Crystal record: Hg8SeSTe6 (Amm2)

This crystal was built from Hg4STe3 (I-42m; itself made from HgTe by substitution) by replacing 50% of the S by Se in an ordered pattern.

How was it computed?
We optimised the atoms and lattice with plane-wave PBEsol in VASP, keeping the symmetry. We then ran the hybrid B3LYP (VASP) on the result. For comparison we relaxed it with the machine-learned potential PET-OMat-S.

Computing times, on virtual CPUs of a shared server
Method | k-points | One run
PBEsol (VASP) | 4×4×3 | 2.5 min on 4 CPUs
r2SCAN+D3(BJ) (VASP) | 4×4×3 | 2.5 min on 12 CPUs
B3LYP (VASP) | 2×2×2 | 4.2 min on 12 CPUs
PET-OMat-S | n/a | under 1 s on 1 CPU
One run is the wall time to compute the 16-atom cell from scratch, at fixed geometry with those k-points, plus any analysis of its bands, orbitals and charges, which differs between methods.

Spin-orbit coupling is left out of the properties listed below, though the crystal holds Hg and Te. The formation energy's elemental references include the S8 molecule. A review of the runs doubts the band gap from B3LYP (VASP), as the k-mesh, or the interpolation on it, may be too coarse.

What does the calculation predict?
Property | PBEsol | B3LYP | PET-OMat-S
Band gap (eV) | 0.00 | 0.50 | n/a
Formation energy (eV/atom) | −0.146 | n/a | −0.153
Volume per atom (Å³) | 32.63 | n/a | 34.80
Bulk modulus (GPa) | n/a | n/a | 37

It has no band gap in PBEsol.

What is known of its stability?
At 0 K, PET-OMat-S finds no imaginary vibration in a supercell of 64 atoms.

Where are the atoms?
The crystal is orthorhombic (Amm2). Its primitive cell in POSCAR format:
Hg8SeSTe6
1.0
-3.2008 3.2008 -6.3695
-3.2008 3.2008 6.3695
6.4022 6.4022 0
Se S Te Hg
1 1 6 8
Direct
0.4994 0.5006 0
0.0006 0.9994 0.5
0.0012 0.9988 0
0.4984 0.5016 0.5
0.4998 0.9998 0.2524
0.0002 0.5002 0.7476
0.4998 0.9998 0.7476
0.0002 0.5002 0.2524
0.1364 0.3812 0
0.6507 0.8849 0.5
0.6208 0.3792 0.2411
0.1189 0.8811 0.7329
0.6188 0.8636 0
0.1151 0.3493 0.5
0.6208 0.3792 0.7589
0.1189 0.8811 0.2671